MgHg2Be2ZnS6 (Cm)

This crystal was built from MgHg2Zn3S6 (Cm; itself made from ZnS by substitution) by replacing 66.7% of the Zn by Be in an ordered pattern.

How was it computed?
Our DFT code relaxed the cell in r2SCAN, with our DFT code's soft PAW datasets, plane waves to 500 eV, Gaussian smearing of 0.02 eV. That geometry also served for G0W0@r2SCAN (VASP).

Computing times, on virtual CPUs of a shared Intel Xeon server
Method | k-points | One run
r2SCAN (our DFT code) | 6×4×6 | 4.1 min on 2 CPUs
r2SCAN50 (our DFT code) | 4×2×4 | 6.6 min on 2 CPUs
HSE06 (our DFT code) | 4×2×4 | 2.6 min on 2 CPUs
G0W0@r2SCAN (VASP) | 3×2×3 | not given
evGW@r2SCAN (VASP) | 3×2×3 | not given
One run is the wall time to compute the 12-atom cell from scratch, at fixed geometry with those k-points, plus any analysis of its bands, orbitals and charges, which differs between methods.

The G0W0@r2SCAN gap is rough, as its basis and k-mesh aren't fully converged. Spin-orbit coupling is left out of the properties listed below, though the crystal holds Hg. The formation energy's elemental references include the S8 molecule.

Where are the atoms?
The crystal is monoclinic (Cm). Its primitive cell in extended XYZ format, in Å:
12
Lattice="0 3.7667 0 0.0027 0 6.3347 10.0421 -1.8834 0.0043" pbc="T T T"
Mg 8.965 0 3.167
S 1.294 1.883 3.745
S 8.647 0 0.722
S 7.882 1.883 4.213
S 5.74 1.883 0.602
S 4.158 0 4.056
S 2.415 0 1.064
Be 7.761 1.883 6.317
Be 2.277 0 3.168
Zn 4.484 0 0.017
Hg 1.063 1.883 6.269
Hg 5.581 1.883 3.112

What does the calculation predict?
Band gap (eV): r2SCAN gives 1.85, G0W0@r2SCAN gives 2.67
Formation energy (eV/atom): r2SCAN gives −0.885
Volume per atom (Å³): r2SCAN gives 19.97
Mean static permittivity: r2SCAN gives 10.9

In r2SCAN the gap is direct; the valence edge is mainly S p; the conduction edge is mainly Hg s and S s. evGW@r2SCAN tends to overestimate gaps. The self-consistent evGW@r2SCAN in the program VASP gives a band gap of 2.99 eV. r2SCAN50 typically makes a semiconductor's gap 2.2 eV too wide. The hybrid r2SCAN50 in our DFT code disagrees on the band gap, giving 5.00 eV.

What is known of its stability?
At 0 K, r2SCAN finds no imaginary vibration at the zone centre. Its r2SCAN energy of mixing from MgHg2Zn3S6 and MgHg2Be3S6 in the Cm structure is +3 meV/atom.